LaMn2O4 (C2/c)

The starting structure is that of LaPd2O4 (I41/a), with Pd replaced by Mn.

Method
VASP relaxed the atoms and the lattice in PBE+U, with PBE PAW potentials (O, Mn_pv, La), a 520 eV cutoff, Gaussian smearing of 0.05 eV, U = 3.9 eV on Mn d and 5×5×5 k-points along the computed cell's own vectors. r2SCAN was run once at that geometry, with no U, from the same starting spins. The spins are collinear and spin–orbit coupling is left out, so no moment has an orbital part. An atom's moment is the part within a sphere round it, so the atoms' moments needn't add up to the cell's. In a test, such moments on V to Ni lay typically 0.2 to 0.4 μB from measured ordered moments. In a test, a search of spin orders like the one below ended with antiparallel spins for three in four known antiferromagnets, and with parallel ones for seven in eight ferromagnets.

Computing times, on virtual CPUs of a shared Intel Xeon server
Method | k-points | Work | Runs | Total CPU time
PBE+U (VASP) | 5×5×5 | 1 cell of 14 atoms, relaxed | 18 | 9.8 h
r2SCAN (VASP) | 5×5×5 | 1 cell of 14 atoms, fixed geometry | 1 | 1.8 h
A total includes any relaxation, mostly from another method's geometry, and further runs for band edges, spin states, other properties or references, whose cells and meshes can differ.

A machine-learned potential finds that the relaxed structure, once disturbed, distorts and gains about 30 meV per atom or more. The PBE+U formation energy is against the pure elements, each relaxed by the same method but with no U on Mn. It includes the fitted corrections of Wang et al. (2021) that the Materials Project uses: −0.687 eV for each O and −1.668 eV for each Mn. In a test on known compounds, such values lay typically 0.05 eV per atom from measured enthalpies, and over 0.18 in one case of ten. It doesn't show whether the crystal is stable against other compounds.

Results
Net spin moment of the 14-atom cell: PBE+U gives 0.00 μB, r2SCAN gives 0.00 μB
Formation energy: PBE+U gives −2.638 eV/atom
Volume: PBE+U gives 13.24 Å³ per atom

In PBE+U the state given has antiparallel spins that cancel, and a gap at the computed k-points. Its spins started with sizes of 5 μB on Mn. The crystal was first relaxed from a start with parallel spins, and two other patterns of signs were then tried at that geometry. The lower lay 22 meV per atom of Mn below the first state, so it was relaxed in its turn and is the one given. The first had parallel spins, with a net moment of 18.00 μB for this cell. An order that wasn't tried may lie lower. The relaxation kept the symmetry of the atoms and their starting spins. Any distortions of under 0.02 Å were then averaged out. The crystal started in the space group I41/a and ended in C2/c. That change may belong to this one state at 0 K, and need not be seen in a sample.

Structure
The crystal is monoclinic (C2/c). Its 14-atom cell in fractional coordinates:
a, b, c = 6.779, 6.779, 6.523 Å; α, β, γ = 125.71°, 126.32°, 82.43°
O 0.584 0.9202 0.1086
O 0.6463 0.0967 0.8661
O 0.2306 0.7802 0.1339
O 0.8115 0.4754 0.8914
O 0.166 0.3298 0.3914
O 0.1037 0.1533 0.6339
O 0.9385 0.7746 0.6086
O 0.5194 0.4698 0.3661
Mn 0.875 0.125 0.75
Mn 0.875 0.625 0.75
Mn 0.875 0.125 0.25
Mn 0.375 0.125 0.25
La 0.2502 0.7502 0.5
La 0.4998 0.4998 0

Spin moments in μB, in the same order of atoms:
PBE+U: 0.03 0.03 −0.03 −0.03 0.03 0.03 −0.03 −0.03 4.54 3.79 −3.79 −4.54 0.00 0.00
r2SCAN: 0.00 0.02 −0.02 0.00 0.00 0.02 0.00 −0.02 4.41 3.59 −3.59 −4.41 0.00 0.00